Crystal record: La5Ta2O12 (C2/m)

This crystal was modelled from La5Nb2O12 (C2/m) by replacing Nb by Ta.

Method
VASP relaxed the cell in r2SCAN, with PBE PAW potentials (O, La, Ta_pv), a 520 eV cutoff, Gaussian smearing of 0.1 eV. A copy was also relaxed with PBEsol (VASP) and the machine-learned potential MACE-MPA-0.

Computing times, on virtual CPUs of a shared Intel Xeon server
Method | k-points | One run
r2SCAN (VASP) | 6×6×4 | 6.4 min on 16 CPUs
PBEsol (VASP) | 6×6×4 | 3.8 min on 12 CPUs
HSE06 (VASP) | 6×6×4 | 2.3 h on 16 CPUs
MACE-MPA-0 | n/a | under 1 s on 1 CPU
One run is the wall time to compute the 19-atom cell from scratch, at fixed geometry with those k-points, plus any analysis of its bands, orbitals and charges, which differs between methods. HSE06 (VASP) takes its exact exchange from every second k-point along each axis.

The density of states is a broadened average over interpolated bands, and can be 20% or more from the value at the Fermi level itself.

Structure
The crystal is monoclinic (C2/m). Its primitive cell in extended XYZ format, in Å:
19
Lattice="6.5017 -3.0489 0.0066 6.5017 3.0489 0.0066 -2.3405 0 7.4693" pbc="T T T"
O -1.578 0 5.093
O 12.241 0 2.39
O 4.9 0 5.067
O 5.763 0 2.416
O 8.345 -1.531 0.597
O 2.318 1.531 6.886
O 2.318 -1.531 6.886
O 8.345 1.531 0.597
O 7.201 -1.448 4.325
O 3.462 1.448 3.158
O 3.462 -1.448 3.158
O 7.201 1.448 4.325
Ta 5.331 -1.586 3.741
Ta 5.331 1.586 3.741
La 0 0 0
La 3.662 0 1.049
La 7.001 0 6.433
La 2.426 0 4.998
La 8.237 0 2.485

Properties
Formation energy (eV/atom): r2SCAN gives −3.617, PBEsol gives −3.395, MACE-MPA-0 gives −3.483
Volume per atom (Å³): r2SCAN gives 15.59, PBEsol gives 15.26, MACE-MPA-0 gives 15.76
Bulk modulus (GPa): MACE-MPA-0 gives 122
Density of states within 0.4 eV of E_F (states/eV per atom): r2SCAN gives 0.09, PBEsol gives 0.09

It has no band gap in r2SCAN, and the states at the Fermi level are mainly Ta d. It has none in HSE06 either. r2SCAN in the program GPAW has no result, as it didn't converge within the allowed steps. PBEsol in the program GPAW has no result, as it didn't converge within the allowed steps.

Stability
At 0 K, MACE-MPA-0 finds no imaginary vibration at the zone centre.